Relaxed structures: InGaN2

One point defect at a time was put into InGaN2: N vacancy (next to 3 Ga and 1 In); Ga vacancy; In-on-Ga antisite. The perfect cell has 28 atoms. Its lattice was held, and the atoms relaxed.

A neutral N vacancy (next to 3 Ga and 1 In) in InGaN2 (R3m), 28-atom cell, relaxed in PBEsol (VASP):
{"group": "R3", "cell": {"a": 8.864, "c": 16.547}, "sites": [["Ga", "3a", 0, 0, 0.1431], ["Ga", "9b", 0.0539, 0.2631, 0.8086], ["Ga", "9b", 0.1431, 0.7091, 0.1462], ["In", "3a", 0, 0, 0.6636], ["In", "9b", 0.0487, 0.2391, 0.309], ["In", "9b", 0.1418, 0.7144, 0.6412], ["N", "3a", 0, 0, 0.2588], ["N", "9b", 0.0421, 0.2325, 0.4401], ["N", "9b", 0.0478, 0.2369, 0.9227], ["N", "9b", 0.1406, 0.7077, 0.7732], ["N", "9b", 0.15, 0.713, 0.2623]]}

A neutral Ga vacancy in InGaN2 (R3m), 28-atom cell, spin-polarized, relaxed in PBEsol (VASP):
{"group": "R3", "cell": {"a": 8.864, "c": 16.547}, "sites": [["Ga", "9b", 0.0433, 0.2344, 0.6685], ["Ga", "9b", 0.1428, 0.7078, 0.001], ["In", "3a", 0, 0, 0.5028], ["In", "9b", 0.0485, 0.2405, 0.1664], ["In", "9b", 0.141, 0.712, 0.501], ["N", "3a", 0, 0, 0.1262], ["N", "3a", 0, 0, 0.6325], ["N", "9b", 0.041, 0.2366, 0.2985], ["N", "9b", 0.0448, 0.2357, 0.7843], ["N", "9b", 0.1057, 0.7242, 0.6262], ["N", "9b", 0.1447, 0.7135, 0.1165]]}

A neutral In-on-Ga antisite in InGaN2 (R3m), 28-atom cell, relaxed in PBEsol (VASP):
{"group": "R3", "cell": {"a": 8.864, "c": 16.547}, "sites": [["Ga", "9b", 0.0456, 0.2342, 0.6676], ["Ga", "9b", 0.1431, 0.7102, 0.0004], ["In", "3a", 0, 0, 0.5007], ["In", "3a", 0, 0, 0.9999], ["In", "9b", 0.0478, 0.2416, 0.1693], ["In", "9b", 0.1402, 0.7145, 0.4987], ["N", "3a", 0, 0, 0.1267], ["N", "3a", 0, 0, 0.6314], ["N", "9b", 0.0444, 0.2383, 0.2994], ["N", "9b", 0.0474, 0.2376, 0.7836], ["N", "9b", 0.1279, 0.7183, 0.6286], ["N", "9b", 0.1454, 0.7166, 0.116]]}
